Crystal record: La2ScInO6 (C2/m)

This crystal was derived from Lu2ScAlO6 (C2/m; itself made from LaAlO3 by substitution) by replacing Lu by La, then replacing Al by In.

How was it computed?
We optimised the atoms and lattice with plane-wave HSE06 in our DFT code, keeping the symmetry. We then ran SCAN+rVV10 (VASP) on the result. For comparison we relaxed it with r2SCAN (our DFT code) and the machine-learned potential SevenNet-l3i5.

Computing times, on virtual CPUs of a shared Intel Xeon server
Method | k-points | One run
HSE06 (our DFT code) | 4×4×4 | 11 min on 2 CPUs
HSE06 (VASP) | 3×3×3 | not given
r2SCAN (our DFT code) | 6×6×6 | 3 min on 2 CPUs
SCAN+rVV10 (VASP) | 6×6×6 | not given
r2SCAN+rVV10 (our DFT code) | 6×6×6 | 97 s on 2 CPUs
PBEsol0 (VASP) | 3×3×3 | not given
G0W0@r2SCAN (VASP) | 4×4×4 | not given
evGW0@r2SCAN (VASP) | 2×2×2 | not given
G0W0+BSE (VASP) | 5×5×5 | not given
SevenNet-l3i5 | n/a | 2.1 s on 1 CPU
One run is the wall time to compute the 10-atom cell from scratch, at fixed geometry with those k-points, plus any analysis of its bands, orbitals and charges, which differs between methods. Semilocal runs correct the energies, forces and stresses of HSE06 (our DFT code) and HSE06 (VASP) for a coarse k-mesh, and a single run's time leaves them out. The time of a method with +BSE in its name includes its semilocal bands and screening, but not the run whose gap it borrows.

SCAN+rVV10 is the meta-GGA SCAN with nonlocal correlation for dispersion forces. SCAN+rVV10 typically makes a semiconductor's gap 0.8 eV too narrow.

Where are the atoms?
{"space_group": "C2/m (No. 12)", "abc_angstrom": [10.032, 5.757, 5.753], "angles": [90, 124.78, 90], "sites": [["O", "8j", 0.4339, 0.2467, 0.18], ["O", "4i", 0.2548, 0, 0.6401], ["In", "2c", 0, 0, 0.5], ["Sc", "2b", 0, 0.5, 0], ["La", "4i", 0.2503, 0, 0.2298]]}

La has 5 O at 2.33 to 2.48 Å; Sc has 6 O at 2.08 to 2.13 Å; In has 6 O at 2.14 to 2.20 Å.

What does the calculation predict?
Property | HSE06 | r2SCAN | SevenNet-l3i5 | SCAN+rVV10
Band gap (eV) | 5.74 | 4.74 | n/a | 4.75
Formation energy (eV/atom) | −3.121 | −3.298 | −3.004 | n/a
Volume per atom (Å³) | 13.65 | 13.71 | 14.08 | n/a
Bulk modulus (GPa) | n/a | n/a | 142 | n/a
Harmonic-mean electron mass (m_e) | 0.957 | 1.359 | n/a | n/a

In HSE06 the gap is indirect; the conduction edge is mainly La d. The self-consistent evGW0@r2SCAN in the program VASP gives a band gap of 6.23 eV.

What is known of its stability?
At 0 K, SevenNet-l3i5 finds it unstable, with imaginary vibration in a supercell of 80 atoms (down to 88i cm⁻¹).